Computed properties of Sr3CaGa2 (P4/mmm)

Sr3CaGa2 was modelled from Sr3CaZn2 (P4/mmm) by replacing Zn by Ga.

r2SCAN: meta-GGA DFT (our DFT code), gave the structure
HSE06: hybrid DFT (our DFT code), relaxed for itself

Computing times, on virtual CPUs of a shared AMD EPYC server
Method | k-points | One run
r2SCAN (our DFT code) | 10×10×3 | 41 s on 1 CPU
r2SCAN+D4 (our DFT code) | 10×10×3 | 44 s on 1 CPU
HSE06 (our DFT code) | 8×8×3 | 54 s on 4 CPUs
One run is the wall time to compute the 6-atom cell from scratch, at fixed geometry with those k-points, plus any analysis of its bands, orbitals and charges, which differs between methods.

The plasma energy is the unscreened one, from the bands' slopes on the Fermi surface, which was sampled on a fine grid of its own, and not on the k-mesh. It is not the plasmon's energy, which is shifted by transitions between bands. Among metals that have been measured, Drude fits to optical data mostly come within 10% of such values for simple and noble metals. They are up to about 40% lower for transition metals and their compounds, and lower still for strongly correlated ones. The mean over directions is a root mean square. The resistivity is only the part that phonons cause in a perfect, ordered crystal, by the Boltzmann equation with harmonic phonons and no thermal expansion. In tests, half of 74 compounds measured 1.1 to 2 times r2SCAN's value, or 1.2 to 2.1 times PBEsol's, in part from their defects. A quarter measured more, carbides often several times as much, and a few about a third less than was computed. The mean over directions is the inverse of the mean conductivity, and is near a polycrystal's value. HSE06 tends to make a metal's bands too wide and its moments too large, so a GGA is often nearer to measurement.

The crystal is tetragonal (P4/mmm). Its primitive cell in extended XYZ format, in Å:
6
Lattice="3.9337 0 0 0 3.9337 0 0 0 13.7702" pbc="T T T"
Ca 1.967 1.967 6.885
Ga 1.967 1.967 1.983
Ga 1.967 1.967 11.787
Sr 0 0 0
Sr 0 0 3.773
Sr 0 0 9.997

Property | Method and value
Formation energy (eV/atom) | r2SCAN gives −0.276, HSE06 gives −0.230
Volume per atom (Å³) | r2SCAN gives 35.51, HSE06 gives 35.86
Resistivity from phonons at 300 K (mean over directions), in μΩ cm | r2SCAN gives 46.7
Drude plasma energy (mean over directions), in eV | r2SCAN gives 3.71

It has no band gap in r2SCAN. It has none in HSE06 either. LDA in the program VASP disagrees on the volume per atom, giving 32.04 Å³.

At 0 K, r2SCAN finds no imaginary vibration in a supercell of 108 atoms, though the machine-learned potential SevenNet-0 finds it unstable, with imaginary vibration in a supercell of 24 atoms (down to 37i cm⁻¹).